Relaxed structures: Sb2SSeTe

In Sb2SSeTe, a fraction x of the Sb atoms was replaced by Bi. Every composition used one cell of 10 atoms with 4 of these sites, and the atoms and the lattice relaxed.

Sb2SSeTe (C2/m), relaxed in r2SCAN+D3(BJ) (VASP):
{"group": "C2/m", "cell": {"a": 19.772, "b": 4.064, "c": 7.03, "beta": 95.72}, "sites": [["S", "2a", 0, 0, 0], ["S", "2d", 0, 0.5, 0.5], ["Sb", "4i", 0.0863, 0, 0.6935], ["Sb", "4i", 0.087, 0.5, 0.1857], ["Se", "4i", 0.1642, 0.5, 0.881], ["Te", "4i", 0.1774, 0, 0.3792]]}

BiSb3S2Se2Te2 (Cm), relaxed in r2SCAN+D3(BJ) (VASP):
{"group": "Cm", "cell": {"a": 19.8, "b": 4.092, "c": 7.092, "beta": 96.08}, "sites": [["Bi", "2a", 0.0859, 0, 0.6943], ["S", "2a", 0.4975, 0, 0.5029], ["S", "2a", 0.4993, 0.5, 0.9991], ["Sb", "2a", 0.0891, 0.5, 0.1839], ["Sb", "2a", 0.4108, 0.5, 0.3042], ["Sb", "2a", 0.4137, 0, 0.8128], ["Se", "2a", 0.1669, 0.5, 0.893], ["Se", "2a", 0.3353, 0, 0.1171], ["Te", "2a", 0.1787, 0, 0.3736], ["Te", "2a", 0.3228, 0.5, 0.6191]]}

BiSb3S2Se2Te2 (Cm), relaxed in rev-vdW-DF2 (VASP):
{"group": "Cm", "cell": {"a": 19.543, "b": 4.12, "c": 7.137, "beta": 96.28}, "sites": [["Bi", "2a", 0.0886, 0, 0.696], ["S", "2a", 0.498, 0, 0.499], ["S", "2a", 0.4992, 0.5, 0.0015], ["Sb", "2a", 0.089, 0.5, 0.1864], ["Sb", "2a", 0.4099, 0.5, 0.3029], ["Sb", "2a", 0.412, 0, 0.8121], ["Se", "2a", 0.1709, 0.5, 0.8951], ["Se", "2a", 0.3314, 0, 0.1132], ["Te", "2a", 0.182, 0, 0.3757], ["Te", "2a", 0.3191, 0.5, 0.6181]]}

BiSbSSeTe (C2/m), relaxed in rev-vdW-DF2 (VASP):
{"group": "C2/m", "cell": {"a": 19.551, "b": 4.149, "c": 7.19, "beta": 96.57}, "sites": [["Bi", "4i", 0.0902, 0, 0.6982], ["S", "2a", 0, 0, 0], ["S", "2d", 0, 0.5, 0.5], ["Sb", "4i", 0.0892, 0.5, 0.1869], ["Se", "4i", 0.1711, 0.5, 0.8974], ["Te", "4i", 0.1819, 0, 0.3767]]}

Bi3SbS2Se2Te2 (Cm), relaxed in r2SCAN+D3(BJ) (VASP):
{"group": "Cm", "cell": {"a": 19.981, "b": 4.148, "c": 7.193, "beta": 96.13}, "sites": [["Bi", "2a", 0.0871, 0.5, 0.1881], ["Bi", "2a", 0.0899, 0, 0.695], ["Bi", "2a", 0.4129, 0.5, 0.3039], ["S", "2a", 0.4983, 0.5, 0.0027], ["S", "2a", 0.4994, 0, 0.4936], ["Sb", "2a", 0.4092, 0, 0.8171], ["Se", "2a", 0.1671, 0.5, 0.8825], ["Se", "2a", 0.3336, 0, 0.1063], ["Te", "2a", 0.1799, 0, 0.3833], ["Te", "2a", 0.3225, 0.5, 0.6274]]}

Bi3SbS2Se2Te2 (Cm), relaxed in rev-vdW-DF2 (VASP):
{"group": "Cm", "cell": {"a": 19.691, "b": 4.173, "c": 7.229, "beta": 96.37}, "sites": [["Bi", "2a", 0.0884, 0.5, 0.1893], ["Bi", "2a", 0.0911, 0, 0.6967], ["Bi", "2a", 0.4103, 0.5, 0.3026], ["S", "2a", 0.4984, 0.5, 0.9999], ["S", "2a", 0.4992, 0, 0.4976], ["Sb", "2a", 0.4093, 0, 0.8142], ["Se", "2a", 0.1712, 0.5, 0.8867], ["Se", "2a", 0.3296, 0, 0.1041], ["Te", "2a", 0.1836, 0, 0.3842], ["Te", "2a", 0.3189, 0.5, 0.6247]]}

Bi2SSeTe (C2/m), relaxed in r2SCAN+D3(BJ) (VASP):
{"group": "C2/m", "cell": {"a": 20.153, "b": 4.173, "c": 7.217, "beta": 95.84}, "sites": [["Bi", "4i", 0.0886, 0.5, 0.1876], ["Bi", "4i", 0.089, 0, 0.6947], ["S", "2a", 0, 0, 0], ["S", "2d", 0, 0.5, 0.5], ["Se", "4i", 0.1662, 0.5, 0.882], ["Te", "4i", 0.1788, 0, 0.381]]}

Bi2SSeTe (C2/m), relaxed in rev-vdW-DF2 (VASP):
{"group": "C2/m", "cell": {"a": 19.848, "b": 4.197, "c": 7.261, "beta": 96.11}, "sites": [["Bi", "4i", 0.0896, 0.5, 0.1887], ["Bi", "4i", 0.0906, 0, 0.696], ["S", "2a", 0, 0, 0], ["S", "2d", 0, 0.5, 0.5], ["Se", "4i", 0.1703, 0.5, 0.885], ["Te", "4i", 0.1825, 0, 0.3827]]}
